Relaxed structures: Pt3CuAl8

In Pt3CuAl8, one Pt atom in 9 (site 2 of 2) was replaced by Au or Pb. All runs used one cell of 36 atoms, in which the atoms and the lattice relaxed.

Pt3CuAl8 (C2/m), relaxed in PBEsol (VASP):
{"group": "C2/m", "cell": {"a": 7.183, "b": 4.138, "c": 13.755, "beta": 99.92}, "sites": [["Al", "4i", 0.0615, 0.5, 0.6848], ["Al", "4i", 0.0628, 0, 0.1881], ["Al", "4i", 0.1862, 0, 0.5587], ["Al", "4i", 0.1882, 0.5, 0.0642], ["Cu", "2d", 0, 0.5, 0.5], ["Pt", "2a", 0, 0, 0], ["Pt", "4i", 0.2488, 0, 0.7468]]}

Au substituting for Pt (site 2 of 2) in Pt3CuAl8 (C2/m), 1 in 9, relaxed in PBEsol (VASP):
{"group": "C2/m", "cell": {"a": 7.189, "b": 12.45, "c": 13.763, "beta": 99.82}, "sites": [["Al", "4i", 0.0612, 0.5, 0.6844], ["Al", "4i", 0.0648, 0, 0.1923], ["Al", "4i", 0.1814, 0.5, 0.066], ["Al", "4i", 0.1856, 0, 0.5582], ["Al", "8j", 0.0619, 0.1668, 0.6844], ["Al", "8j", 0.0634, 0.3333, 0.189], ["Al", "8j", 0.1858, 0.3334, 0.5582], ["Al", "8j", 0.1919, 0.1701, 0.0662], ["Au", "2a", 0, 0, 0], ["Cu", "2d", 0, 0.5, 0.5], ["Cu", "4h", 0, 0.1667, 0.5], ["Pt", "4g", 0, 0.3333, 0], ["Pt", "4i", 0.2487, 0, 0.7462], ["Pt", "8j", 0.2485, 0.3332, 0.746]]}

Pb substituting for Pt (site 2 of 2) in Pt3CuAl8 (C2/m), 1 in 9, relaxed in PBEsol (VASP):
{"group": "C2/m", "cell": {"a": 7.226, "b": 12.525, "c": 13.905, "beta": 99.89}, "sites": [["Al", "4i", 0.0596, 0.5, 0.6824], ["Al", "4i", 0.0684, 0, 0.206], ["Al", "4i", 0.1608, 0.5, 0.0738], ["Al", "4i", 0.185, 0, 0.5572], ["Al", "8j", 0.0622, 0.1674, 0.6825], ["Al", "8j", 0.0641, 0.3333, 0.1923], ["Al", "8j", 0.1856, 0.3336, 0.5569], ["Al", "8j", 0.206, 0.1818, 0.0737], ["Cu", "2d", 0, 0.5, 0.5], ["Cu", "4h", 0, 0.1669, 0.5], ["Pb", "2a", 0, 0, 0], ["Pt", "4g", 0, 0.3333, 0], ["Pt", "4i", 0.2489, 0, 0.743], ["Pt", "8j", 0.2474, 0.3329, 0.7428]]}
